MgNiSi (P4/nmm)

The starting structure is a calculated one from the Alexandria database (agm002221216).

Method
We optimised the atoms and lattice with plane-wave r2SCAN in our DFT code, keeping the symmetry. We then ran the hybrid HSE06 (our DFT code) on the result. For comparison we relaxed it with PBEsol (our DFT code) and the machine-learned potential PET-OMat-S.

Computing times, on virtual CPUs of a shared AMD EPYC server
Method | k-points | One run
r2SCAN (our DFT code) | 9×9×6 | 33 s on 1 CPU
r2SCAN (GPAW) | 9×9×6 | not given
PBEsol (our DFT code) | 9×9×6 | 26 s on 1 CPU
MVS (VASP) | 9×9×6 | not given
r2SCAN+rVV10 (our DFT code) | 9×9×6 | 20 s on 1 CPU
HSE06 (our DFT code) | 9×9×6 | 76 s on 4 CPUs
PET-OMat-S | n/a | under 1 s on 1 CPU
PBEsol+DMFT (w2dynamics) | 10×10×6 | not given
One run is the wall time to compute the 6-atom cell from scratch, at fixed geometry with those k-points, plus any analysis of its bands, orbitals and charges, which differs between methods. DMFT's k-points and times are for primitive cells, which can have fewer atoms, and one run covers its bands and all the iterations of its loop.

The properties listed below are for a state with no moment on Ni. HSE06 tends to make a metal's bands too wide and its moments too large, so a GGA is often nearer to measurement. The density of states is a broadened average over interpolated bands, and can be 20% or more from the value at the Fermi level itself.

Structure
The crystal is tetragonal (P4/nmm). Its primitive cell in extended XYZ format, in Å:
6
Lattice="3.8676 0 0 0 3.8676 0 0 0 5.9765" pbc="T T T"
Mg 1.934 0 1.95
Mg 0 1.934 4.027
Si 1.934 0 4.714
Si 0 1.934 1.263
Ni 0 0 0
Ni 1.934 1.934 0

Properties
Property | Method and value
Formation energy (eV/atom) | r2SCAN gives −0.385, PBEsol gives −0.430, PET-OMat-S gives −0.389
Volume per atom (Å³) | r2SCAN gives 14.90, PBEsol gives 14.79, PET-OMat-S gives 15.23
Bulk modulus (GPa) | PBEsol gives 98, PET-OMat-S gives 89
Density of states at E_F (states/eV per atom) | r2SCAN gives 0.49, HSE06 gives 0.39, PBEsol gives 0.51
Shear modulus (GPa) | PET-OMat-S gives 37
Debye temperature from elasticity (K) | PET-OMat-S gives 407
Highest phonon at Γ (cm⁻¹) | PBEsol gives 354, PET-OMat-S gives 340

It has no band gap in r2SCAN. It has none in HSE06 either. Dynamical mean-field theory (PBEsol+DMFT in w2dynamics; U = 8.5 eV and J = 0.93 eV on Ni d) describes the paramagnet at 600 K. Such results depend on U and J. The paramagnet is a Fermi liquid. It has a mass enhancement of 1.1 and no large unscreened d moment.

Stability
At 0 K, PBEsol finds no imaginary vibration at the zone centre.